Relaxed structures: NiAl

In NiAl, every Al atom was replaced by Si, Ge, Sn or Pt. Each began in the structure of NiAl, and the atoms and the lattice relaxed within its symmetry.

NiSn (Pm-3m), held on the lattice of NiAl, spin-polarized, relaxed in PBEsol (VASP):
{"group": "Pm-3m", "cell": {"a": 2.863}, "sites": [["Ni", "1a", 0, 0, 0], ["Sn", "1b", 0.5, 0.5, 0.5]]}
